Relaxed structures: Na4CdAs2

One point defect at a time was put into Na4CdAs2: Na vacancy (10-fold site); Na vacancy (9-fold site). The perfect cell has 28 atoms. Its lattice was held, and the atoms relaxed.

A neutral Na vacancy (10-fold site) in Na4CdAs2 (R-3m), 28-atom cell, spin-polarized, relaxed in r2SCAN (our DFT code):
{"group": "R3m", "cell": {"a": 10.214, "c": 26.294}, "sites": [["As", "3a", 0, 0, 0.0909], ["As", "3a", 0, 0, 0.9022], ["As", "9b", 0.0003, 0.5001, 0.0964], ["As", "9b", 0.1743, 0.3486, 0.2415], ["Cd", "3a", 0, 0, 0.9962], ["Cd", "9b", 0.0028, 0.5014, 0.002], ["Na", "3a", 0, 0, 0.4111], ["Na", "3a", 0, 0, 0.6026], ["Na", "3a", 0, 0, 0.7926], ["Na", "9b", 0.0001, 0.5001, 0.21], ["Na", "9b", 0.0131, 0.5065, 0.7968], ["Na", "9b", 0.1676, 0.3351, 0.7354], ["Na", "9b", 0.184, 0.368, 0.9168]]}

A neutral Na vacancy (10-fold site) in Na4CdAs2 (R-3m), 28-atom cell, spin-polarized, relaxed in PBEsol (Quantum ESPRESSO):
{"group": "R3m", "cell": {"a": 10.21, "c": 26.151}, "sites": [["As", "3a", 0, 0, 0.4084], ["As", "3a", 0, 0, 0.5979], ["As", "9b", 0.0161, 0.5081, 0.5921], ["As", "9b", 0.1668, 0.3337, 0.7365], ["Cd", "3a", 0, 0, 0.5036], ["Cd", "9b", 0.1682, 0.3363, 0.8313], ["Na", "3a", 0, 0, 0.09], ["Na", "3a", 0, 0, 0.7082], ["Na", "3a", 0, 0, 0.8958], ["Na", "9b", 0.0001, 0.5001, 0.2888], ["Na", "9b", 0.0018, 0.5009, 0.099], ["Na", "9b", 0.0378, 0.5189, 0.9164], ["Na", "9b", 0.1728, 0.3456, 0.0373]]}

A neutral Na vacancy (9-fold site) in Na4CdAs2 (R-3m), 28-atom cell, spin-polarized, relaxed in r2SCAN (our DFT code):
{"group": "R3m", "cell": {"a": 10.214, "c": 26.294}, "sites": [["As", "3a", 0, 0, 0.4059], ["As", "3a", 0, 0, 0.594], ["As", "9b", 0.0003, 0.5002, 0.4058], ["As", "9b", 0.1733, 0.3466, 0.9281], ["Cd", "3a", 0, 0, 0.5001], ["Cd", "9b", 0.0041, 0.5021, 0.5008], ["Na", "3a", 0, 0, 0.0987], ["Na", "3a", 0, 0, 0.294], ["Na", "3a", 0, 0, 0.7039], ["Na", "9b", 0.1669, 0.3338, 0.0406], ["Na", "9b", 0.1674, 0.3347, 0.4288], ["Na", "9b", 0.1687, 0.3373, 0.2413], ["Na", "9b", 0.1851, 0.3703, 0.6208]]}

A neutral Na vacancy (9-fold site) in Na4CdAs2 (R-3m), 28-atom cell, spin-polarized, relaxed in PBEsol (Quantum ESPRESSO):
{"group": "R3m", "cell": {"a": 10.21, "c": 26.151}, "sites": [["As", "3a", 0, 0, 0.0944], ["As", "3a", 0, 0, 0.9055], ["As", "9b", 0.0138, 0.5069, 0.905], ["As", "9b", 0.1669, 0.3338, 0.428], ["Cd", "3a", 0, 0, 0.9998], ["Cd", "9b", 0.1684, 0.3367, 0.3327], ["Na", "3a", 0, 0, 0.2069], ["Na", "3a", 0, 0, 0.4003], ["Na", "3a", 0, 0, 0.7952], ["Na", "9b", 0.0005, 0.5003, 0.792], ["Na", "9b", 0.0014, 0.5007, 0.4033], ["Na", "9b", 0.0041, 0.5021, 0.5928], ["Na", "9b", 0.039, 0.5195, 0.2137]]}
